Relaxed structures: In2AlAsSb2

One point defect at a time was put into In2AlAsSb2: Al interstitial; In interstitial. The perfect cell has 30 atoms. Its lattice was held, and the atoms relaxed.

In2AlAsSb2 (I-4m2), relaxed in r2SCAN+rVV10:
{"group": "I-4m2", "cell": {"a": 4.422, "c": 18.75}, "sites": [["Al", "2b", 0, 0, 0.5], ["As", "2d", 0, 0.5, 0.75], ["In", "4e", 0, 0, 0.1711], ["Sb", "4f", 0, 0.5, 0.0798]]}

A neutral Al interstitial in In2AlAsSb2 (I-4m2), 30-atom cell, relaxed in r2SCAN:
31
Lattice="4.4402 8.8805 0 8.8805 -4.4402 0 2.2201 -6.6603 -9.4166" pbc="T T T"
Al 8.854 -8.85 -9.396
Al 4.438 -4.457 -9.391
Al 8.88 -4.44 -9.351
Al 13.323 -4.424 -9.391
Al 8.907 -0.03 -9.396
Sb 4.483 -6.703 -7.911
Sb 8.862 -6.663 -7.876
Sb 4.44 -2.22 -7.904
Sb 8.899 -2.217 -7.876
Sb 13.277 -2.178 -7.911
In 6.66 2.22 -6.282
In 11.106 -6.62 -6.198
In 6.655 -2.26 -6.198
In 6.66 -6.696 -6.126
In 11.101 -2.184 -6.126
As 6.466 0.008 -4.818
As 6.855 4.432 -4.818
As 6.695 -4.451 -4.704
As 11.066 -4.43 -4.704
As 11.101 0 -4.551
In 8.595 -0.004 -3.323
In 4.726 4.444 -3.323
In 8.88 -4.44 -3.218
In 4.356 0.002 -3.204
In 8.965 4.438 -3.204
Al 11.101 0 -1.751
Sb 4.44 -2.22 -1.5
Sb 8.853 -2.215 -1.49
Sb 4.464 2.236 -1.487
Sb 8.857 2.204 -1.487
Sb 4.467 6.656 -1.49

A neutral Al interstitial in In2AlAsSb2 (I-4m2), 30-atom cell, relaxed in PBEsol:
31
Lattice="4.4238 8.8476 0 8.8476 -4.4238 0 2.2119 -6.6357 -9.3665" pbc="T T T"
Al 8.829 -8.806 -9.356
Al 8.867 -0.042 -9.356
Al 4.424 -4.473 -9.323
Al 8.848 -4.424 -9.306
Al 13.271 -4.374 -9.323
Sb 4.475 -6.704 -7.854
Sb 4.424 -2.212 -7.883
Sb 13.221 -2.143 -7.854
Sb 8.825 -6.635 -7.83
Sb 8.871 -2.212 -7.83
In 11.07 -6.59 -6.176
In 6.625 -2.258 -6.176
In 6.636 2.212 -6.247
In 6.642 -6.682 -6.08
In 11.053 -2.165 -6.08
As 6.418 0.003 -4.805
As 6.853 4.421 -4.805
As 6.673 -4.435 -4.681
As 11.023 -4.412 -4.681
As 11.06 0 -4.508
In 8.552 -0.008 -3.324
In 4.719 4.431 -3.324
In 8.848 -4.424 -3.197
In 4.331 0.009 -3.179
In 8.94 4.414 -3.179
Al 11.06 0 -1.721
Sb 4.424 -2.212 -1.496
Sb 8.836 -2.198 -1.488
Sb 4.439 2.244 -1.482
Sb 8.832 2.18 -1.482
Sb 4.435 6.622 -1.488

A neutral Al interstitial in In2AlAsSb2 (I-4m2), 30-atom cell, relaxed in r2SCAN+rVV10:
31
Lattice="4.4216 8.8432 0 8.8432 -4.4216 0 2.2108 -6.6324 -9.3749" pbc="T T T"
Al 8.818 -8.809 -9.357
Al 8.869 -0.034 -9.357
Al 4.42 -4.444 -9.345
Al 8.843 -4.422 -9.307
Al 13.266 -4.399 -9.345
Sb 4.469 -6.682 -7.873
Sb 4.422 -2.211 -7.87
Sb 13.218 -2.162 -7.873
Sb 8.823 -6.635 -7.836
Sb 8.863 -2.208 -7.836
In 6.632 2.211 -6.257
In 11.06 -6.589 -6.17
In 6.626 -2.254 -6.17
In 6.633 -6.673 -6.092
In 11.053 -2.17 -6.092
As 6.425 0.008 -4.804
As 6.84 4.413 -4.804
As 6.67 -4.434 -4.682
As 11.016 -4.409 -4.682
As 11.054 0 -4.523
In 8.549 -0.005 -3.319
In 4.716 4.427 -3.319
In 8.843 -4.422 -3.201
In 4.332 0.006 -3.188
In 8.933 4.416 -3.188
Al 11.054 0 -1.743
Sb 4.422 -2.211 -1.497
Sb 8.818 -2.203 -1.486
Sb 4.446 2.232 -1.482
Sb 8.819 2.19 -1.482
Sb 4.447 6.625 -1.486

A neutral In interstitial in In2AlAsSb2 (I-4m2), 30-atom cell, relaxed in r2SCAN:
31
Lattice="4.4402 8.8805 0 8.8805 -4.4402 0 2.2201 -6.6603 -9.4166" pbc="T T T"
Al 8.845 -8.84 -9.4
Al 8.88 -4.44 -9.352
Al 8.915 -0.04 -9.4
Al 4.427 -4.513 -9.349
Al 13.334 -4.367 -9.349
Sb 4.478 -6.738 -7.89
Sb 8.878 -6.656 -7.885
Sb 4.44 -2.22 -7.876
Sb 8.883 -2.224 -7.885
Sb 13.283 -2.142 -7.89
In 6.66 2.22 -6.263
In 6.676 -6.683 -6.152
In 11.102 -6.617 -6.188
In 6.659 -2.263 -6.188
In 11.085 -2.197 -6.152
As 6.446 0.004 -4.822
As 6.874 4.436 -4.822
As 6.7 -4.458 -4.706
As 11.061 -4.423 -4.706
As 11.101 0 -4.646
In 8.587 0.008 -3.347
In 4.734 4.432 -3.347
In 8.88 -4.44 -3.222
In 4.347 -0.006 -3.206
In 8.973 4.446 -3.206
In 11.101 0 -1.711
Sb 4.44 -2.22 -1.503
Sb 8.825 -2.236 -1.49
Sb 4.479 2.2 -1.478
Sb 8.842 2.241 -1.478
Sb 4.495 6.677 -1.49

A neutral In interstitial in In2AlAsSb2 (I-4m2), 30-atom cell, relaxed in PBEsol:
31
Lattice="4.4238 8.8476 0 8.8476 -4.4238 0 2.2119 -6.6357 -9.3665" pbc="T T T"
Al 8.816 -8.799 -9.357
Al 8.88 -0.048 -9.357
Al 4.412 -4.513 -9.29
Al 8.848 -4.424 -9.305
Al 13.283 -4.335 -9.29
Sb 4.467 -6.73 -7.839
Sb 8.843 -6.63 -7.839
Sb 4.424 -2.212 -7.843
Sb 8.853 -2.217 -7.839
Sb 13.228 -2.117 -7.839
In 11.063 -6.588 -6.16
In 6.632 -2.259 -6.16
In 6.636 2.212 -6.231
In 6.655 -6.664 -6.112
In 11.04 -2.183 -6.112
As 6.41 0.002 -4.804
As 6.861 4.422 -4.804
As 6.676 -4.442 -4.683
As 11.019 -4.405 -4.683
As 11.06 0 -4.607
In 8.55 0.007 -3.337
In 4.721 4.417 -3.337
In 8.848 -4.424 -3.204
In 4.327 -0.001 -3.186
In 8.945 4.424 -3.186
In 11.06 0 -1.693
Sb 4.424 -2.212 -1.502
Sb 8.802 -2.223 -1.487
Sb 4.457 2.201 -1.472
Sb 8.815 2.223 -1.472
Sb 4.469 6.647 -1.487

A neutral In interstitial in In2AlAsSb2 (I-4m2), 30-atom cell, relaxed in r2SCAN+rVV10:
31
Lattice="4.4216 8.8432 0 8.8432 -4.4216 0 2.2108 -6.6324 -9.3749" pbc="T T T"
Al 8.808 -8.8 -9.36
Al 8.878 -0.044 -9.36
Al 4.409 -4.498 -9.305
Al 8.843 -4.422 -9.309
Al 13.278 -4.345 -9.305
Sb 4.462 -6.715 -7.852
Sb 13.224 -2.128 -7.852
Sb 8.841 -6.628 -7.846
Sb 4.422 -2.211 -7.842
Sb 8.846 -2.215 -7.846
In 11.057 -6.587 -6.158
In 6.63 -2.256 -6.158
In 6.632 2.211 -6.237
In 6.649 -6.658 -6.12
In 11.037 -2.186 -6.12
As 6.408 0.004 -4.805
As 6.857 4.417 -4.805
As 6.674 -4.441 -4.685
As 11.012 -4.402 -4.685
As 11.054 0 -4.619
In 8.544 0.008 -3.341
In 4.721 4.413 -3.341
In 8.843 -4.422 -3.206
In 4.324 -0.003 -3.19
In 8.941 4.425 -3.19
In 11.054 0 -1.705
Sb 4.422 -2.211 -1.5
Sb 8.789 -2.224 -1.486
Sb 4.461 2.195 -1.473
Sb 8.804 2.227 -1.473
Sb 4.475 6.646 -1.486
